Relaxed structures: Zr3HfO8

Hydrostatic pressure was applied to Zr3HfO8. The atoms and the lattice relaxed at each pressure.

Zr3HfO8 (R-3m), at 5 GPa, relaxed in PBEsol (VASP):
{"group": "R-3m", "cell": {"a": 3.553, "c": 34.81}, "sites": [["Hf", "3b", 0, 0, 0.5], ["O", "6c", 0, 0, 0.0628], ["O", "6c", 0, 0, 0.1869], ["O", "6c", 0, 0, 0.3123], ["O", "6c", 0, 0, 0.4382], ["Zr", "3a", 0, 0, 0], ["Zr", "6c", 0, 0, 0.2495]]}

Zr3HfO8 (R-3m), at 10 GPa, relaxed in PBEsol (VASP):
{"group": "R-3m", "cell": {"a": 3.532, "c": 34.61}, "sites": [["Hf", "3b", 0, 0, 0.5], ["O", "6c", 0, 0, 0.0628], ["O", "6c", 0, 0, 0.1869], ["O", "6c", 0, 0, 0.3123], ["O", "6c", 0, 0, 0.4382], ["Zr", "3a", 0, 0, 0], ["Zr", "6c", 0, 0, 0.2496]]}

Zr3HfO8 (R-3m), at 20 GPa, relaxed in PBEsol (VASP):
{"group": "R-3m", "cell": {"a": 3.496, "c": 34.251}, "sites": [["Hf", "3b", 0, 0, 0.5], ["O", "6c", 0, 0, 0.0627], ["O", "6c", 0, 0, 0.187], ["O", "6c", 0, 0, 0.3123], ["O", "6c", 0, 0, 0.4381], ["Zr", "3a", 0, 0, 0], ["Zr", "6c", 0, 0, 0.2496]]}
